Crystal record: Sc5Hf3As8 (R-3m)

Sc5Hf3As8 was built from Sc5Hf3N8 (R-3m) by replacing N by As.

Method
Our DFT code relaxed the cell in r2SCAN, with our DFT code's soft PAW datasets, plane waves to 500 eV, Gaussian smearing of 0.1 eV. A copy was also relaxed with the hybrid HSE06 (our DFT code), PBEsol (our DFT code) and the machine-learned potential SevenNet-l3i5.

Computing times, on virtual CPUs of a shared Intel Xeon server
Method | k-points | One run
r2SCAN (our DFT code) | 6×6×6 | 3.3 min on 2 CPUs
r2SCAN (VASP) | 6×6×6 | not given
PBEsol (our DFT code) | 6×6×6 | 2.4 min on 2 CPUs
r2SCAN+rVV10 (our DFT code) | 6×6×6 | 2.3 min on 6 CPUs
HSE06 (our DFT code) | 6×6×6 | 2.5 min on 16 CPUs
SevenNet-l3i5 | n/a | 1.2 s on 1 CPU
One run is the wall time to compute the 16-atom cell from scratch, at fixed geometry with those k-points, plus any analysis of its bands, orbitals and charges, which differs between methods.

HSE06 tends to make a metal's bands too wide and its moments too large, so a GGA is often nearer to measurement. The density of states is a broadened average over interpolated bands, and can be 20% or more from the value at the Fermi level itself.

Properties
Property | r2SCAN | HSE06 | PBEsol | SevenNet-l3i5
Formation energy (eV/atom) | −1.459 | −1.446 | −1.294 | −1.237
Volume per atom (Å³) | 20.10 | 20.01 | 19.49 | 20.35
Bulk modulus (GPa) | n/a | n/a | n/a | 93
Density of states within 0.4 eV of E_F (states/eV per atom) | 0.32 | 0.27 | 0.33 | n/a
Highest phonon at Γ (cm⁻¹) | n/a | n/a | 268 | 226

It has no band gap in r2SCAN, and the states at the Fermi level are mainly Sc d and Hf d. It has none in HSE06 either.

Stability
At 0 K, PBEsol finds no imaginary vibration at the zone centre, though SevenNet-l3i5 finds it unstable, with imaginary vibration at the zone centre (down to 40i cm⁻¹).

Structure
The crystal is trigonal (R-3m). Its primitive cell in POSCAR format:
Sc5Hf3As8
1.0
3.842 2.2182 6.2908
-3.842 2.2182 6.2908
0 -4.4364 6.2908
As Sc Hf
8 5 3
Direct
0.2506 0.2506 0.2506
0.7494 0.7494 0.7494
0.75 0.2516 0.75
0.25 0.7484 0.25
0.75 0.75 0.2516
0.25 0.25 0.7484
0.2516 0.75 0.75
0.7484 0.25 0.25
0 0 0
0.5 0.5 0.5
0 0 0.5
0.5 0 0
0 0.5 0
0.5 0.5 0
0 0.5 0.5
0.5 0 0.5